Computed properties of LiScPBr (R3m)

LiScPBr was derived from LiGaPBr (R3m; itself made from GeTe by substitution) by replacing Ga by Sc.

How was it computed?
The geometry is from PBE+D3(BJ) (VASP, 520 eV cutoff) under symmetry constraints. Single-point runs followed with r2SCAN+rVV10 (VASP).

Computing times, on virtual CPUs of a shared server
Method | k-points | One run
PBE+D3(BJ) (VASP) | 12×12×12 | 3.1 min on 1 CPU
r2SCAN+rVV10 (VASP) | 12×12×12 | 18 min on 1 CPU
One run is the wall time to compute the 4-atom cell from scratch, at fixed geometry with those k-points, plus any analysis of its bands, orbitals and charges, which differs between methods.

The formation energy's elemental references include the Br2 molecule and orthorhombic P.

Where are the atoms?
data_LiScPBr
_symmetry_space_group_name_H-M 'R3m'
_symmetry_Int_Tables_number 160
_cell_length_a 3.789
_cell_length_b 3.789
_cell_length_c 19.168
_cell_angle_alpha 90
_cell_angle_beta 90
_cell_angle_gamma 120
loop_
_atom_site_label
_atom_site_fract_x
_atom_site_fract_y
_atom_site_fract_z
Li1 0 0 0.021
P1 0 0 0.7498
Sc1 0 0 0.4826
Br1 0 0 0.2466

Li has 3 P at 2.49 Å; Sc has 3 Br at 2.88 and 3 P at 2.53 Å.

What does the calculation predict?
Property | PBE+D3(BJ) | r2SCAN+rVV10
Band gap (eV) | 1.77 | 2.05
Formation energy (eV/atom) | −1.409 | n/a
Volume per atom (Å³) | 19.86 | n/a
Harmonic-mean electron mass (m_e) | 1.189 | n/a
Harmonic-mean hole mass (m_e) | 1.96 | n/a

In PBE+D3(BJ) the gap is indirect; the valence edge is mainly Sc d and P p; the conduction edge is mainly Sc d.